Relaxed structures: HfNb2CN2

In HfNb2CN2, one Hf atom in 4 was replaced by Zr or Ta. All runs used one cell of 24 atoms, in which the atoms and the lattice relaxed.

HfNb2CN2 (P-3m1), relaxed in PBEsol (Quantum ESPRESSO):
{"group": "P-3m1", "cell": {"a": 3.143, "c": 7.707}, "sites": [["C", "1b", 0, 0, 0.5], ["Hf", "1a", 0, 0, 0], ["N", "2d", "1/3", "2/3", 0.165], ["Nb", "2d", "1/3", "2/3", 0.6593]]}

Zr substituting for Hf in HfNb2CN2 (P-3m1), 1 in 4, relaxed in PBEsol (Quantum ESPRESSO):
{"group": "P-3m1", "cell": {"a": 6.291, "c": 7.71}, "sites": [["C", "1b", 0, 0, 0.5], ["C", "3f", 0, 0.5, 0.5], ["Hf", "3e", 0, 0.5, 0], ["N", "2d", "1/3", "2/3", 0.8346], ["N", "6i", 0.1695, 0.339, 0.1667], ["Nb", "2d", "1/3", "2/3", 0.3437], ["Nb", "6i", 0.1654, 0.3308, 0.6603], ["Zr", "1a", 0, 0, 0]]}

Ta substituting for Hf in HfNb2CN2 (P-3m1), 1 in 4, relaxed in PBEsol (Quantum ESPRESSO):
{"group": "P-3m1", "cell": {"a": 6.277, "c": 7.68}, "sites": [["C", "1b", 0, 0, 0.5], ["C", "3f", 0, 0.5, 0.5], ["Hf", "3e", 0, 0.5, 0], ["N", "2d", "1/3", "2/3", 0.835], ["N", "6i", 0.1673, 0.3345, 0.1635], ["Nb", "2d", "1/3", "2/3", 0.3478], ["Nb", "6i", 0.164, 0.3279, 0.6629], ["Ta", "1a", 0, 0, 0]]}
